Computed properties of InGe2BiSe5 (P3m1)

This crystal was modelled from ScGe2BiSe5 (P3m1; itself made from Ge2InSbTe5 by substitution) by replacing Sc by In.

rev-vdW-DF2: plane-wave DFT (VASP), gave the structure

Computing times, on virtual CPUs of a shared server
Method | k-points | One run
rev-vdW-DF2 (VASP) | 9×9×2 | 2.6 min on 4 CPUs
HSE06 (VASP) | 5×5×1 | 8.6 min on 2 CPUs
One run is the wall time to compute the 9-atom cell from scratch, at fixed geometry with those k-points, plus any analysis of its bands, orbitals and charges, which differs between methods.

The crystal is trigonal, P3m1 (No. 156), with a = 4.000 Å, c = 16.563 Å. Its sites are In 1b (1/3, 2/3, 0.1196); Ge 1a (0, 0, 0.3399), 1a (0, 0, 0.6545); Se 1b (1/3, 2/3, 0.4180), 1c (2/3, 1/3, 0.5769), 1a (0, 0, 0.0111), 1b (1/3, 2/3, 0.7865), 1c (2/3, 1/3, 0.2051); Bi 1c (2/3, 1/3, 0.8883). In has 6 Se at 2.71 to 2.93 Å; Ge has 6 Se at 2.64 to 3.21 Å; Bi has 6 Se at 2.86 to 3.08 Å.

Property | rev-vdW-DF2
Formation energy (eV/atom) | −0.318
Volume per atom (Å³) | 25.50

It has no band gap in rev-vdW-DF2.